Relaxed structures: SrPt2Zn3

The crystal structure of SrPt2Zn3 was changed from P6/mmm to C2/m or Cmcm. The composition was held, and the atoms and the lattice relaxed within each structure's symmetry.

SrPt2Zn3 (P6/mmm), relaxed in r2SCAN (VASP):
{"group": "P6/mmm", "cell": {"a": 5.602, "c": 4.068}, "sites": [["Pt", "2c", "1/3", "2/3", 0], ["Sr", "1a", 0, 0, 0], ["Zn", "3g", 0, 0.5, 0.5]]}

SrPt2Zn3 (P6/mmm), relaxed in PBEsol (VASP):
{"group": "P6/mmm", "cell": {"a": 5.538, "c": 4.068}, "sites": [["Pt", "2c", "1/3", "2/3", 0], ["Sr", "1a", 0, 0, 0], ["Zn", "3g", 0, 0.5, 0.5]]}

SrPt2Zn3 (C2/m), relaxed in PBEsol (VASP):
{"group": "C2/m", "cell": {"a": 15.168, "b": 4.269, "c": 7.881, "beta": 115.83}, "sites": [["Pt", "4i", 0.0183, 0.5, 0.1748], ["Pt", "4i", 0.174, 0, 0.6426], ["Sr", "4i", 0.1539, 0, 0.086], ["Zn", "4i", 0.0111, 0, 0.3442], ["Zn", "4i", 0.0999, 0.5, 0.684], ["Zn", "4i", 0.186, 0.5, 0.4548]]}

SrPt2Zn3 (Cmcm), relaxed in PBEsol (VASP):
{"group": "Cmcm", "cell": {"a": 9.789, "b": 8.217, "c": 5.545}, "sites": [["Pt", "8e", 0.2168, 0.5, 0], ["Sr", "4c", 0, 0.1634, 0.25], ["Zn", "4c", 0, 0.4451, 0.75], ["Zn", "8g", 0.1879, 0.2314, 0.75]]}
